Relaxed structures: FeIn

In FeIn, a fraction x of the In atoms was replaced by Pb. Every composition used one cell of 12 atoms with 6 of these sites, and the atoms and the lattice relaxed.

FeIn (Cmmm), spin-polarized, relaxed in r2SCAN (our DFT code):
{"group": "Cmmm", "cell": {"a": 5.296, "b": 9.192, "c": 4.582}, "sites": [["Fe", "2b", 0, 0.5, 0], ["Fe", "4e", 0.25, 0.25, 0], ["In", "2a", 0, 0, 0], ["In", "4j", 0, 0.3336, 0.5]]}

FeIn (Cmmm), spin-polarized, relaxed in PBEsol (our DFT code):
{"group": "Cmmm", "cell": {"a": 5.201, "b": 9.013, "c": 4.466}, "sites": [["Fe", "2b", 0, 0.5, 0], ["Fe", "4e", 0.25, 0.25, 0], ["In", "2a", 0, 0, 0], ["In", "4j", 0, 0.3334, 0.5]]}

FeIn (started in Cmmm), spin-polarized, relaxed in SOGGA11 (VASP):
{"group": "P6/mmm", "cell": {"a": 5.379, "c": 4.616}, "sites": [["Fe", "3f", 0, 0.5, 0], ["In", "1a", 0, 0, 0], ["In", "2d", "1/3", "2/3", 0.5]]}

FeIn (Cmmm), spin-polarized, relaxed in HSE06 (our DFT code):
{"group": "Cmmm", "cell": {"a": 5.411, "b": 9.349, "c": 4.616}, "sites": [["Fe", "2b", 0, 0.5, 0], ["Fe", "4e", 0.25, 0.25, 0], ["In", "2a", 0, 0, 0], ["In", "4j", 0, 0.333, 0.5]]}

Fe6In5Pb (Immm), spin-polarized, relaxed in PBEsol (our DFT code):
{"group": "Immm", "cell": {"a": 5.211, "b": 8.955, "c": 9.024}, "sites": [["Fe", "2b", 0, 0.5, 0.5], ["Fe", "2c", 0, 0, 0.5], ["Fe", "8m", 0.2479, 0.5, 0.2489], ["In", "2d", 0, 0.5, 0], ["In", "8l", 0, 0.2494, 0.3333], ["Pb", "2a", 0, 0, 0]]}

Fe6In5Pb (Immm), spin-polarized, relaxed in SOGGA11 (VASP):
{"group": "Immm", "cell": {"a": 5.374, "b": 9.259, "c": 9.307}, "sites": [["Fe", "2b", 0, 0.5, 0.5], ["Fe", "2c", 0, 0, 0.5], ["Fe", "8m", 0.2484, 0.5, 0.2499], ["In", "2d", 0, 0.5, 0], ["In", "8l", 0, 0.2492, 0.3333], ["Pb", "2a", 0, 0, 0]]}

Fe2InPb (Imm2), spin-polarized, relaxed in PBEsol (our DFT code):
{"group": "Imm2", "cell": {"a": 5.254, "b": 9.03, "c": 9.097}, "sites": [["Fe", "4d", 0, 0.2494, 0.4979], ["Fe", "8e", 0.247, 0.2504, 0.2511], ["In", "2a", 0, 0, 0.3389], ["In", "2a", 0, 0, 0.6684], ["In", "2b", 0, 0.5, 0.3274], ["Pb", "2b", 0, 0.5, 0.665], ["Pb", "4d", 0, 0.2509, 0.0001]]}

Fe2InPb (Imm2), spin-polarized, relaxed in SOGGA11 (VASP):
{"group": "Imm2", "cell": {"a": 5.408, "b": 9.305, "c": 9.367}, "sites": [["Fe", "4d", 0, 0.2502, 0.4985], ["Fe", "8e", 0.2477, 0.2496, 0.2508], ["In", "2a", 0, 0, 0.3384], ["In", "2a", 0, 0, 0.6682], ["In", "2b", 0, 0.5, 0.3281], ["Pb", "2b", 0, 0.5, 0.6652], ["Pb", "4d", 0, 0.2502, 0]]}

Fe2InPb (Imm2), spin-polarized, relaxed in HSE06 (our DFT code):
{"group": "Imm2", "cell": {"a": 5.474, "b": 9.371, "c": 9.472}, "sites": [["Fe", "4d", 0, 0.2493, 0.4983], ["Fe", "8e", 0.2472, 0.251, 0.251], ["In", "2a", 0, 0, 0.3381], ["In", "2a", 0, 0, 0.6675], ["In", "2b", 0, 0.5, 0.3276], ["Pb", "2b", 0, 0.5, 0.6662], ["Pb", "4d", 0, 0.2498, 0]]}

Fe6InPb5 (Imm2), spin-polarized, relaxed in PBEsol (our DFT code):
{"group": "Imm2", "cell": {"a": 5.331, "b": 9.126, "c": 9.234}, "sites": [["Fe", "4d", 0, 0.2491, 0.4967], ["Fe", "8e", 0.2454, 0.2495, 0.2515], ["In", "2a", 0, 0, 0.3313], ["Pb", "2a", 0, 0, 0.6599], ["Pb", "2b", 0, 0.5, 0.3355], ["Pb", "2b", 0, 0.5, 0.6739], ["Pb", "4d", 0, 0.2484, 0]]}

Fe6InPb5 (Imm2), spin-polarized, relaxed in SOGGA11 (VASP):
{"group": "Imm2", "cell": {"a": 5.476, "b": 9.341, "c": 9.487}, "sites": [["Fe", "4d", 0, 0.2501, 0.4978], ["Fe", "8e", 0.2467, 0.2506, 0.251], ["In", "2a", 0, 0, 0.3314], ["Pb", "2a", 0, 0, 0.66], ["Pb", "2b", 0, 0.5, 0.3354], ["Pb", "2b", 0, 0.5, 0.6737], ["Pb", "4d", 0, 0.2485, 0]]}

FePb (Cmmm), spin-polarized, relaxed in r2SCAN (our DFT code):
{"group": "Cmmm", "cell": {"a": 5.491, "b": 9.52, "c": 4.721}, "sites": [["Fe", "2b", 0, 0.5, 0], ["Fe", "4e", 0.25, 0.25, 0], ["Pb", "2a", 0, 0, 0], ["Pb", "4j", 0, 0.3334, 0.5]]}

FePb (Cmmm), spin-polarized, relaxed in PBEsol (our DFT code):
{"group": "Cmmm", "cell": {"a": 5.38, "b": 9.306, "c": 4.583}, "sites": [["Fe", "2b", 0, 0.5, 0], ["Fe", "4e", 0.25, 0.25, 0], ["Pb", "2a", 0, 0, 0], ["Pb", "4j", 0, 0.3332, 0.5]]}

FePb (Cmmm), spin-polarized, relaxed in SOGGA11 (VASP):
{"group": "Cmmm", "cell": {"a": 5.526, "b": 9.556, "c": 4.669}, "sites": [["Fe", "2b", 0, 0.5, 0], ["Fe", "4e", 0.25, 0.25, 0], ["Pb", "2a", 0, 0, 0], ["Pb", "4j", 0, 0.3332, 0.5]]}

FePb (Cmmm), spin-polarized, relaxed in HSE06 (our DFT code):
{"group": "Cmmm", "cell": {"a": 5.575, "b": 9.651, "c": 4.811}, "sites": [["Fe", "2b", 0, 0.5, 0], ["Fe", "4e", 0.25, 0.25, 0], ["Pb", "2a", 0, 0, 0], ["Pb", "4j", 0, 0.3333, 0.5]]}
